Computed properties of AgSn4Sb5 (I4/mmm)

The starting structure is a calculated one from the Alexandria database (agm006089881).

We optimised the atoms and lattice with plane-wave r2SCAN in our DFT code, keeping the symmetry. For comparison we relaxed it with PBEsol (our DFT code) and the machine-learned potential PET-OMat-S.

Computing times, on virtual CPUs of a shared AMD EPYC server
Method | k-points | One run
r2SCAN (our DFT code) | 7×7×7 | 1.8 min on 1 CPU
r2SCAN (VASP) | 7×7×7 | not given
PBEsol (our DFT code) | 7×7×7 | 58 s on 1 CPU
r2SCAN+SOC (our DFT code) | 7×7×7 | 67 s on 4 CPUs
HSE06 (our DFT code) | 7×7×7 | 56 s on 16 CPUs
HSE12s (our DFT code) | 7×7×7 | 55 s on 16 CPUs
PET-OMat-S | n/a | under 1 s on 1 CPU
One run is the wall time to compute the 10-atom cell from scratch, at fixed geometry with those k-points, plus any analysis of its bands, orbitals and charges, which differs between methods.

The density of states is a broadened average over interpolated bands, and can be 20% or more from the value at the Fermi level itself.

Formation energy (eV/atom): r2SCAN gives 0.077, PBEsol gives 0.021, PET-OMat-S gives 0.039
Volume per atom (Å³): r2SCAN gives 27.85, PBEsol gives 27.09, PET-OMat-S gives 28.49
Bulk modulus (GPa): PBEsol gives 61, PET-OMat-S gives 53
Density of states at E_F (states/eV per atom): r2SCAN gives 0.49, PBEsol gives 0.53
Highest phonon at Γ (cm⁻¹): PBEsol gives 146, PET-OMat-S gives 141

It has no band gap in r2SCAN, and the states at the Fermi level are mainly Sb p and Sn p. It has none in HSE06 or HSE12s either.

At 0 K, PBEsol finds no imaginary vibration at the zone centre, though PET-OMat-S finds a vibration that is very soft or unstable. In r2SCAN it is unstable against its elements.

data_AgSn4Sb5
_symmetry_space_group_name_H-M 'I4/mmm'
_symmetry_Int_Tables_number 139
_cell_length_a 4.295
_cell_length_b 4.295
_cell_length_c 30.189
_cell_angle_alpha 90
_cell_angle_beta 90
_cell_angle_gamma 90
loop_
_atom_site_label
_atom_site_fract_x
_atom_site_fract_y
_atom_site_fract_z
Ag1 0 0 0
Sn1 0 0 0.1961
Sn2 0 0 0.4001
Sb1 0 0 0.5
Sb2 0 0 0.0952
Sb3 0 0 0.2996